Relaxed structures: Co23B6

In Co23B6, one Co atom in 23 (next to 3 B) was replaced by Li or Ge. All runs used one cell of 29 atoms, in which the atoms and the lattice relaxed.

Co23B6 (Fm-3m), spin-polarized, relaxed in r2SCAN:
{"group": "Fm-3m", "cell": {"a": 10.364}, "sites": [["B", "24e", 0, 0, 0.2759], ["Co", "4a", 0, 0, 0], ["Co", "8c", 0.25, 0.25, 0.25], ["Co", "32f", 0.1201, 0.1201, 0.3799], ["Co", "48h", 0, 0.1706, 0.1706]]}

Li substituting for Co (next to 3 B) in Co23B6 (Fm-3m), 1 in 23, spin-polarized, relaxed in r2SCAN:
{"group": "R3m", "cell": {"a": 7.359, "c": 17.854}, "sites": [["B", "9b", 0.0348, 0.5174, 0.2411], ["B", "9b", 0.1777, 0.3555, 0.0915], ["Co", "3a", 0, 0, 0.0025], ["Co", "3a", 0, 0, 0.2423], ["Co", "3a", 0, 0, 0.6196], ["Co", "3a", 0, 0, 0.7507], ["Co", "9b", 0.0164, 0.5082, 0.1255], ["Co", "9b", 0.1066, 0.5533, 0.5542], ["Co", "9b", 0.175, 0.3501, 0.207], ["Co", "9b", 0.2189, 0.4377, 0.7822], ["Co", "18c", 0.0078, 0.3348, 0.3341], ["Li", "3a", 0, 0, 0.376]]}

Li substituting for Co (next to 3 B) in Co23B6 (Fm-3m), 1 in 23, spin-polarized, relaxed in PBEsol:
{"group": "R3m", "cell": {"a": 7.283, "c": 17.719}, "sites": [["B", "9b", 0.0364, 0.5182, 0.2406], ["B", "9b", 0.1793, 0.3587, 0.0922], ["Co", "3a", 0, 0, 0.002], ["Co", "3a", 0, 0, 0.243], ["Co", "3a", 0, 0, 0.6207], ["Co", "3a", 0, 0, 0.7512], ["Co", "9b", 0.0175, 0.5088, 0.1256], ["Co", "9b", 0.109, 0.5545, 0.5554], ["Co", "9b", 0.1749, 0.3499, 0.2068], ["Co", "9b", 0.2198, 0.4395, 0.7807], ["Co", "18c", 0.0045, 0.3347, 0.3339], ["Li", "3a", 0, 0, 0.3756]]}

Ge substituting for Co (next to 3 B) in Co23B6 (Fm-3m), 1 in 23, spin-polarized, relaxed in r2SCAN:
{"group": "R3m", "cell": {"a": 7.381, "c": 17.967}, "sites": [["B", "9b", 0.0332, 0.5166, 0.2409], ["B", "9b", 0.1756, 0.3512, 0.093], ["Co", "3a", 0, 0, 0.0024], ["Co", "3a", 0, 0, 0.2419], ["Co", "3a", 0, 0, 0.6201], ["Co", "3a", 0, 0, 0.7501], ["Co", "9b", 0.0175, 0.5087, 0.1259], ["Co", "9b", 0.1082, 0.5541, 0.5535], ["Co", "9b", 0.1756, 0.3513, 0.2075], ["Co", "9b", 0.2189, 0.4378, 0.7827], ["Co", "18c", 0.0072, 0.3371, 0.3335], ["Ge", "3a", 0, 0, 0.3739]]}

Ge substituting for Co (next to 3 B) in Co23B6 (Fm-3m), 1 in 23, spin-polarized, relaxed in PBEsol:
{"group": "R3m", "cell": {"a": 7.313, "c": 17.771}, "sites": [["B", "9b", 0.0363, 0.5182, 0.24], ["B", "9b", 0.1764, 0.3528, 0.094], ["Co", "3a", 0, 0, 0.0027], ["Co", "3a", 0, 0, 0.2423], ["Co", "3a", 0, 0, 0.6211], ["Co", "3a", 0, 0, 0.7514], ["Co", "9b", 0.0214, 0.5107, 0.1254], ["Co", "9b", 0.111, 0.222, 0.8882], ["Co", "9b", 0.1754, 0.3508, 0.2074], ["Co", "9b", 0.22, 0.4399, 0.7816], ["Co", "18c", 0.004, 0.3372, 0.3334], ["Ge", "3a", 0, 0, 0.3728]]}
